Relaxed structures: PbSiGe2

A uniaxial stress strained PbSiGe2 along [010]. Positive strain is tensile. Indices refer to the conventional cell of the ordered crystal (C2/m). The atoms and the rest of the lattice relaxed, so that the only stress is the imposed one.

PbSiGe2 (C2/m), relaxed in HSEsol (our DFT code):
{"group": "C2/m", "cell": {"a": 13.827, "b": 4.122, "c": 7.199, "beta": 99.68}, "sites": [["Ge", "4i", 0.0889, 0, 0.0136], ["Ge", "4i", 0.0895, 0.5, 0.5446], ["Pb", "4i", 0.1643, 0.5, 0.2213], ["Si", "4i", 0.1414, 0, 0.7149]]}

PbSiGe2 (C2/m), +1% uniaxial strain along [010], relaxed in r2SCAN (our DFT code):
{"group": "C2/m", "cell": {"a": 13.961, "b": 4.187, "c": 7.278, "beta": 99.69}, "sites": [["Ge", "4i", 0.0886, 0, 0.0123], ["Ge", "4i", 0.0893, 0.5, 0.5455], ["Pb", "4i", 0.1647, 0.5, 0.2211], ["Si", "4i", 0.1399, 0, 0.7146]]}

PbSiGe2 (C2/m), +1% uniaxial strain along [010], relaxed in PBEsol (our DFT code):
{"group": "C2/m", "cell": {"a": 13.949, "b": 4.169, "c": 7.271, "beta": 99.6}, "sites": [["Ge", "4i", 0.0885, 0, 0.0118], ["Ge", "4i", 0.0893, 0.5, 0.5451], ["Pb", "4i", 0.1651, 0.5, 0.2216], ["Si", "4i", 0.1401, 0, 0.7139]]}

PbSiGe2 (C2/m), +1% uniaxial strain along [010], relaxed in HSE06 (our DFT code):
{"group": "C2/m", "cell": {"a": 13.935, "b": 4.201, "c": 7.251, "beta": 99.85}, "sites": [["Ge", "4i", 0.0891, 0, 0.0138], ["Ge", "4i", 0.0897, 0.5, 0.5454], ["Pb", "4i", 0.1641, 0.5, 0.2206], ["Si", "4i", 0.141, 0, 0.7148]]}

PbSiGe2 (C2/m), +1% uniaxial strain along [010], relaxed in HSEsol (our DFT code):
{"group": "C2/m", "cell": {"a": 13.812, "b": 4.165, "c": 7.178, "beta": 99.88}, "sites": [["Ge", "4i", 0.0891, 0, 0.0142], ["Ge", "4i", 0.0897, 0.5, 0.5451], ["Pb", "4i", 0.164, 0.5, 0.2206], ["Si", "4i", 0.1412, 0, 0.7145]]}

PbSiGe2 (C2/m), +2% uniaxial strain along [010], relaxed in r2SCAN (our DFT code):
{"group": "C2/m", "cell": {"a": 13.941, "b": 4.229, "c": 7.256, "beta": 99.87}, "sites": [["Ge", "4i", 0.0888, 0, 0.0131], ["Ge", "4i", 0.0895, 0.5, 0.546], ["Pb", "4i", 0.1644, 0.5, 0.2205], ["Si", "4i", 0.1398, 0, 0.7143]]}

PbSiGe2 (C2/m), +2% uniaxial strain along [010], relaxed in PBEsol (our DFT code):
{"group": "C2/m", "cell": {"a": 13.929, "b": 4.21, "c": 7.246, "beta": 99.81}, "sites": [["Ge", "4i", 0.0888, 0, 0.0126], ["Ge", "4i", 0.0895, 0.5, 0.5457], ["Pb", "4i", 0.1648, 0.5, 0.221], ["Si", "4i", 0.1399, 0, 0.7136]]}

PbSiGe2 (C2/m), +2% uniaxial strain along [010], relaxed in HSE06 (our DFT code):
{"group": "C2/m", "cell": {"a": 13.921, "b": 4.243, "c": 7.233, "beta": 100.03}, "sites": [["Ge", "4i", 0.0893, 0, 0.0144], ["Ge", "4i", 0.0898, 0.5, 0.5458], ["Pb", "4i", 0.1639, 0.5, 0.2201], ["Si", "4i", 0.1409, 0, 0.7145]]}

PbSiGe2 (C2/m), +2% uniaxial strain along [010], relaxed in HSEsol (our DFT code):
{"group": "C2/m", "cell": {"a": 13.796, "b": 4.206, "c": 7.16, "beta": 100.06}, "sites": [["Ge", "4i", 0.0893, 0, 0.0148], ["Ge", "4i", 0.0898, 0.5, 0.5456], ["Pb", "4i", 0.1637, 0.5, 0.22], ["Si", "4i", 0.1411, 0, 0.7141]]}

PbSiGe2 (C2/m), +3% uniaxial strain along [010], relaxed in r2SCAN (our DFT code):
{"group": "C2/m", "cell": {"a": 13.927, "b": 4.27, "c": 7.236, "beta": 100.07}, "sites": [["Ge", "4i", 0.0891, 0, 0.0139], ["Ge", "4i", 0.0896, 0.5, 0.5466], ["Pb", "4i", 0.1641, 0.5, 0.22], ["Si", "4i", 0.1398, 0, 0.7141]]}

PbSiGe2 (C2/m), +3% uniaxial strain along [010], relaxed in PBEsol (our DFT code):
{"group": "C2/m", "cell": {"a": 13.91, "b": 4.252, "c": 7.221, "beta": 100.01}, "sites": [["Ge", "4i", 0.0891, 0, 0.0135], ["Ge", "4i", 0.0897, 0.5, 0.5463], ["Pb", "4i", 0.1645, 0.5, 0.2203], ["Si", "4i", 0.1399, 0, 0.7132]]}

PbSiGe2 (C2/m), +3% uniaxial strain along [010], relaxed in HSE06 (our DFT code):
{"group": "C2/m", "cell": {"a": 13.905, "b": 4.284, "c": 7.217, "beta": 100.22}, "sites": [["Ge", "4i", 0.0896, 0, 0.0149], ["Ge", "4i", 0.09, 0.5, 0.5462], ["Pb", "4i", 0.1636, 0.5, 0.2195], ["Si", "4i", 0.1407, 0, 0.7141]]}

PbSiGe2 (C2/m), +3% uniaxial strain along [010], relaxed in HSEsol (our DFT code):
{"group": "C2/m", "cell": {"a": 13.78, "b": 4.248, "c": 7.143, "beta": 100.27}, "sites": [["Ge", "4i", 0.0896, 0, 0.0152], ["Ge", "4i", 0.09, 0.5, 0.546], ["Pb", "4i", 0.1635, 0.5, 0.2194], ["Si", "4i", 0.1409, 0, 0.7137]]}

PbSiGe2 (C2/m), +3% uniaxial strain along [010], relaxed in LDA (CP2K):
{"group": "C2/m", "cell": {"a": 13.625, "b": 4.208, "c": 7.07, "beta": 100.31}, "sites": [["Ge", "4i", 0.09, 0, 0.0165], ["Ge", "4i", 0.0904, 0.5, 0.5453], ["Pb", "4i", 0.1628, 0.5, 0.2191], ["Si", "4i", 0.1418, 0, 0.7139]]}

PbSiGe2 (C2/m), +3% uniaxial strain along [010], other dimensions held, relaxed in r2SCAN (our DFT code):
{"group": "C2/m", "cell": {"a": 13.98, "b": 4.27, "c": 7.3, "beta": 99.51}, "sites": [["Ge", "4i", 0.089, 0, 0.0132], ["Ge", "4i", 0.0895, 0.5, 0.5463], ["Pb", "4i", 0.164, 0.5, 0.2197], ["Si", "4i", 0.1398, 0, 0.7141]]}

PbSiGe2 (C2/m), +3% uniaxial strain along [010], other dimensions held, relaxed in PBEsol (our DFT code):
{"group": "C2/m", "cell": {"a": 13.971, "b": 4.252, "c": 7.295, "beta": 99.39}, "sites": [["Ge", "4i", 0.0889, 0, 0.0127], ["Ge", "4i", 0.0895, 0.5, 0.5462], ["Pb", "4i", 0.1644, 0.5, 0.2201], ["Si", "4i", 0.14, 0, 0.7134]]}

PbSiGe2 (C2/m), +3% uniaxial strain along [010], other dimensions held, relaxed in HSE06 (our DFT code):
{"group": "C2/m", "cell": {"a": 13.948, "b": 4.284, "c": 7.27, "beta": 99.66}, "sites": [["Ge", "4i", 0.0895, 0, 0.0144], ["Ge", "4i", 0.0899, 0.5, 0.546], ["Pb", "4i", 0.1636, 0.5, 0.2191], ["Si", "4i", 0.1408, 0, 0.714]]}

PbSiGe2 (C2/m), +3% uniaxial strain along [010], other dimensions held, relaxed in HSEsol (our DFT code):
{"group": "C2/m", "cell": {"a": 13.823, "b": 4.248, "c": 7.197, "beta": 99.69}, "sites": [["Ge", "4i", 0.0895, 0, 0.0148], ["Ge", "4i", 0.0899, 0.5, 0.5457], ["Pb", "4i", 0.1634, 0.5, 0.2189], ["Si", "4i", 0.141, 0, 0.7137]]}
